Relaxed structures: Sn2Ge3C

In Sn2Ge3C, a fraction x of the C atoms was replaced by Si. Every composition used one cell of 12 atoms with 2 of these sites, and the atoms and the lattice relaxed.

Sn2Ge3C (Cm), relaxed in r2SCAN:
{"group": "Cm", "cell": {"a": 6.911, "b": 11.897, "c": 3.936, "beta": 124.7}, "sites": [["C", "2a", 0.4934, 0, 0.9933], ["Ge", "2a", 0.1752, 0.5, 0.6752], ["Ge", "4b", 0.2943, 0.1374, 0.7944], ["Sn", "4b", 0.4964, 0.3373, 0.9964]]}

Sn2Ge3C (Cm), relaxed in PBEsol:
{"group": "Cm", "cell": {"a": 6.89, "b": 11.859, "c": 3.901, "beta": 124.47}, "sites": [["C", "2a", 0.0035, 0.5, 0.0039], ["Ge", "2a", 0.3293, 0, 0.329], ["Ge", "4b", 0.203, 0.3628, 0.2031], ["Sn", "4b", 0.0056, 0.1618, 0.0055]]}

Sn2Ge3C (Cm), relaxed in HSE06:
{"group": "Cm", "cell": {"a": 6.891, "b": 11.884, "c": 3.92, "beta": 124.64}, "sites": [["C", "2a", 0.4942, 0, 0.9938], ["Ge", "2a", 0.1753, 0.5, 0.6756], ["Ge", "4b", 0.2941, 0.1371, 0.7942], ["Sn", "4b", 0.4961, 0.3371, 0.9961]]}

Sn4Ge6SiC (Cm), relaxed in PBEsol:
{"group": "Cm", "cell": {"a": 7.05, "b": 12.211, "c": 7.046, "beta": 109.73}, "sites": [["C", "2a", 0.495, 0.5, 0.5049], ["Ge", "2a", 0.3147, 0, 0.6201], ["Ge", "2a", 0.3782, 0.5, 0.1893], ["Ge", "4b", 0.3885, 0.1588, 0.1095], ["Ge", "4b", 0.3925, 0.3654, 0.6079], ["Si", "2a", 0.0063, 0.5, 0.9968], ["Sn", "4b", 0.0016, 0.156, 0.0022], ["Sn", "4b", 0.4953, 0.1676, 0.4999]]}

Sn4Ge6SiC (Cm), relaxed in HSE06:
{"group": "Cm", "cell": {"a": 7.062, "b": 12.233, "c": 7.058, "beta": 109.76}, "sites": [["C", "2a", 0.4961, 0.5, 0.5043], ["Ge", "2a", 0.3176, 0, 0.6199], ["Ge", "2a", 0.3787, 0.5, 0.1869], ["Ge", "4b", 0.3861, 0.1593, 0.1106], ["Ge", "4b", 0.393, 0.3653, 0.6082], ["Si", "2a", 0.0037, 0.5, 0.0001], ["Sn", "4b", 0.0011, 0.1568, 0.0013], ["Sn", "4b", 0.4968, 0.168, 0.4993]]}

Sn2Ge3Si (Cm), relaxed in r2SCAN:
{"group": "Cm", "cell": {"a": 7.266, "b": 12.557, "c": 4.182, "beta": 125.14}, "sites": [["Ge", "2a", 0.2806, 0, 0.2806], ["Ge", "4b", 0.234, 0.3438, 0.234], ["Si", "2a", 0.0013, 0.5, 0.0013], ["Sn", "4b", 0.0001, 0.1644, 0]]}

Sn2Ge3Si (Cm), relaxed in PBEsol:
{"group": "Cm", "cell": {"a": 7.253, "b": 12.536, "c": 4.173, "beta": 125.11}, "sites": [["Ge", "2a", 0.2808, 0, 0.2809], ["Ge", "4b", 0.2338, 0.3438, 0.2338], ["Si", "2a", 0.0009, 0.5, 0.0009], ["Sn", "4b", 0.0004, 0.1643, 0.0003]]}

Sn2Ge3Si (started in Cm), relaxed in HSE06:
{"group": "Imm2", "cell": {"a": 4.183, "b": 12.559, "c": 5.942}, "sites": [["Ge", "2a", 0, 0, 0.7199], ["Ge", "4d", 0, 0.3436, 0.7657], ["Si", "2b", 0, 0.5, 0.9989], ["Sn", "4d", 0, 0.1644, 0.9999]]}
